Orthorhombic HfZr2TiN4 from first principles

The starting structure is that of TiN (Fm-3m), with 1/2 of the Ti replaced by Zr and 1/4 of the Ti replaced by Hf in one ordered arrangement.

Method
PBE: plane-wave DFT (Quantum ESPRESSO), gave the structure
PET-MAD-S 1.6: machine-learned potential, relaxed for itself
WC: plane-wave DFT with the Wu-Cohen GGA (GPAW), relaxed for itself

Computing times, on virtual CPUs of a shared server
Method | k-points | One run
PBE (Quantum ESPRESSO) | 7×7×11 | 2.9 min on 8 CPUs
WC (GPAW) | 7×7×11 | not given
r2SCAN (VASP) | 7×7×11 | not given
PET-MAD-S 1.6 | n/a | under 1 s on 1 CPU
One run is the wall time to compute the 8-atom cell from scratch, at fixed geometry with those k-points, plus any analysis of its bands, orbitals and charges, which differs between methods.

The density of states is a broadened average over interpolated bands, and can be 20% or more from the value at the Fermi level itself.

Structure
The crystal is orthorhombic (Cmmm). Its primitive cell in fractional coordinates:
a, b, c = 5.525, 5.525, 3.202 Å; α, β, γ = 90°, 90°, 109.62°
N 0.7488 0.2512 0
N 0.2528 0.2528 0.5
N 0.7472 0.7472 0.5
N 0.2512 0.7488 0
Ti 0.5 0.5 0
Zr 0.5 0 0.5
Zr 0 0.5 0.5
Hf 0 0 0

Properties
Property | Method and value
Formation energy (eV/atom) | PBE gives −1.695, PET-MAD-S 1.6 gives −1.929, WC gives −1.877
Bulk modulus (GPa) | PET-MAD-S 1.6 gives 219
Density of states within 0.4 eV of E_F (states/eV per atom) | PBE gives 0.39, WC gives 0.37

Stability
At 0 K, PET-MAD-S 1.6 finds no imaginary vibration in a supercell of 16 atoms.